Relaxed structures: IrRhIn2

One point defect at a time was put into IrRhIn2: Rh vacancy; In-on-Rh antisite; Rh-on-In antisite. The perfect cell has 32 atoms. Its lattice was held, and the atoms relaxed.

IrRhIn2 (P4/mmm), relaxed in PBEsol:
{"group": "P4/mmm", "cell": {"a": 4.574, "c": 3.133}, "sites": [["In", "2e", 0, 0.5, 0.5], ["Ir", "1c", 0.5, 0.5, 0], ["Rh", "1a", 0, 0, 0]]}

A neutral Rh vacancy in IrRhIn2 (P4/mmm), 32-atom cell, relaxed in r2SCAN:
{"group": "I4/mmm", "cell": {"a": 9.182, "c": 12.606}, "sites": [["In", "16n", 0, 0.2447, 0.1222], ["In", "16n", 0, 0.2508, 0.3747], ["Ir", "8f", 0.25, 0.25, 0.25], ["Ir", "8h", 0.249, 0.249, 0.5], ["Rh", "2b", 0, 0, 0.5], ["Rh", "4c", 0, 0.5, 0], ["Rh", "4d", 0, 0.5, 0.25], ["Rh", "4e", 0, 0, 0.2517]]}

A neutral Rh vacancy in IrRhIn2 (P4/mmm), 32-atom cell, relaxed in PBEsol:
{"group": "I4/mmm", "cell": {"a": 9.148, "c": 12.534}, "sites": [["In", "16n", 0, 0.2444, 0.1222], ["In", "16n", 0, 0.251, 0.3746], ["Ir", "8f", 0.25, 0.25, 0.25], ["Ir", "8h", 0.2486, 0.2486, 0.5], ["Rh", "2b", 0, 0, 0.5], ["Rh", "4c", 0, 0.5, 0], ["Rh", "4d", 0, 0.5, 0.25], ["Rh", "4e", 0, 0, 0.2522]]}

A neutral In-on-Rh antisite in IrRhIn2 (P4/mmm), 32-atom cell, relaxed in r2SCAN:
{"group": "I4/mmm", "cell": {"a": 9.182, "c": 12.606}, "sites": [["In", "2a", 0, 0, 0], ["In", "16n", 0, 0.2463, 0.3759], ["In", "16n", 0, 0.2616, 0.1288], ["Ir", "8f", 0.25, 0.25, 0.25], ["Ir", "8h", 0.2468, 0.2468, 0], ["Rh", "2b", 0, 0, 0.5], ["Rh", "4c", 0, 0.5, 0], ["Rh", "4d", 0, 0.5, 0.25], ["Rh", "4e", 0, 0, 0.2395]]}

A neutral In-on-Rh antisite in IrRhIn2 (P4/mmm), 32-atom cell, relaxed in PBEsol:
{"group": "I4/mmm", "cell": {"a": 9.148, "c": 12.534}, "sites": [["In", "2a", 0, 0, 0], ["In", "16n", 0, 0.2464, 0.3757], ["In", "16n", 0, 0.2612, 0.1286], ["Ir", "8f", 0.25, 0.25, 0.25], ["Ir", "8h", 0.2474, 0.2474, 0], ["Rh", "2b", 0, 0, 0.5], ["Rh", "4c", 0, 0.5, 0], ["Rh", "4d", 0, 0.5, 0.25], ["Rh", "4e", 0, 0, 0.2397]]}

A neutral Rh-on-In antisite in IrRhIn2 (P4/mmm), 32-atom cell, relaxed in r2SCAN:
{"group": "Immm", "cell": {"a": 9.182, "b": 9.182, "c": 12.606}, "sites": [["In", "2b", 0, 0.5, 0.5], ["In", "2c", 0, 0, 0.5], ["In", "2d", 0, 0.5, 0], ["In", "4i", 0, 0, 0.2415], ["In", "4j", 0, 0.5, 0.2495], ["In", "8k", 0.25, 0.25, 0.25], ["In", "8n", 0.2468, 0.2445, 0], ["Ir", "8l", 0, 0.2474, 0.3746], ["Ir", "8l", 0, 0.2508, 0.1228], ["Rh", "2a", 0, 0, 0], ["Rh", "8m", 0.2464, 0.5, 0.3751], ["Rh", "8m", 0.248, 0, 0.375]]}

A neutral Rh-on-In antisite in IrRhIn2 (P4/mmm), 32-atom cell, relaxed in PBEsol:
{"group": "Immm", "cell": {"a": 9.148, "b": 9.148, "c": 12.534}, "sites": [["In", "2b", 0, 0.5, 0.5], ["In", "2c", 0, 0, 0.5], ["In", "2d", 0, 0.5, 0], ["In", "4i", 0, 0, 0.2417], ["In", "4j", 0, 0.5, 0.2493], ["In", "8k", 0.25, 0.25, 0.25], ["In", "8n", 0.2472, 0.2449, 0], ["Ir", "8l", 0, 0.2476, 0.3744], ["Ir", "8l", 0, 0.2502, 0.1224], ["Rh", "2a", 0, 0, 0], ["Rh", "8m", 0.2468, 0.5, 0.3754], ["Rh", "8m", 0.248, 0, 0.3749]]}
